Crystal record: Hf2FeCo3 (P63/mmc)

The starting structure is that of HfFe2 (P63/mmc), with the Fe on one of its sites replaced by Co.

Method
VASP relaxed the atoms and the lattice in PBE, with PBE PAW potentials (Fe_pv, Co, Hf_pv), a 520 eV cutoff, Gaussian smearing of 0.1 eV and 6×6×4 k-points along the computed cell's own vectors. The spins are collinear and spin–orbit coupling is left out, so no moment has an orbital part. An atom's moment is the part within a sphere round it, so the atoms' moments needn't add up to the cell's. In a test, such moments on V to Ni lay typically 0.2 to 0.4 μB from measured ordered moments. In a test, a search of spin orders like the one below ended with antiparallel spins for three in four known antiferromagnets, and with parallel ones for seven in eight ferromagnets.

Computing times, on virtual CPUs of a shared server
Method | k-points | Work | Runs | Total CPU time
PBE (VASP) | 6×6×4 | 1 cell of 12 atoms, relaxed | 6 | 7.9 h
A total includes any relaxation, mostly from another method's geometry, and further runs for band edges, spin states, other properties or references, whose cells and meshes can differ.

The PBE formation energy is against the pure elements, each relaxed by the same method, and has no fitted corrections. In a test on known compounds, such values lay typically 0.05 eV per atom from measured enthalpies, and over 0.18 in one case of ten. It doesn't show whether the crystal is stable against other compounds.

Results
Property | Method and value
Net spin moment of the 12-atom cell | PBE gives 6.08 μB
Formation energy | PBE gives −0.361 eV/atom
Volume | PBE gives 13.69 Å³ per atom

In PBE the state given has parallel spins, and no gap or one of under 0.1 eV. Its spins started with sizes of 3 μB on Fe and 2.5 μB on Co. The crystal was first relaxed from a start with parallel spins, and two other patterns of signs were then tried at that geometry. The first state is the one given. The nearest other had antiparallel spins that cancel, and lay 3 meV per atom of Co or Fe above it. So small a difference leaves the true order open. The relaxation kept the symmetry of the atoms and their starting spins. Any distortions of under 0.02 Å were then averaged out.

Structure
The crystal is hexagonal (P63/mmc). Its 12-atom cell in JSON:
{"lattice_angstrom": [[4.9365, 0.0, 0.0], [-2.4683, 4.2751, 0.0], [0.0, 0.0, 7.7815]], "species": ["Fe", "Fe", "Co", "Co", "Co", "Co", "Co", "Co", "Hf", "Hf", "Hf", "Hf"], "fractional": [[0.0, 0.0, 0.0], [0.0, 0.0, 0.5], [0.8316, 0.6631, 0.25], [0.1684, 0.3369, 0.75], [0.3369, 0.1684, 0.25], [0.6631, 0.8316, 0.75], [0.8316, 0.1684, 0.25], [0.1684, 0.8316, 0.75], [0.3333, 0.6667, 0.0613], [0.6667, 0.3333, 0.9387], [0.6667, 0.3333, 0.5613], [0.3333, 0.6667, 0.4387]]}

Spin moments in μB, in the same order of atoms:
PBE: 1.91 1.91 0.61 0.61 0.61 0.61 0.61 0.61 −0.26 −0.26 −0.26 −0.26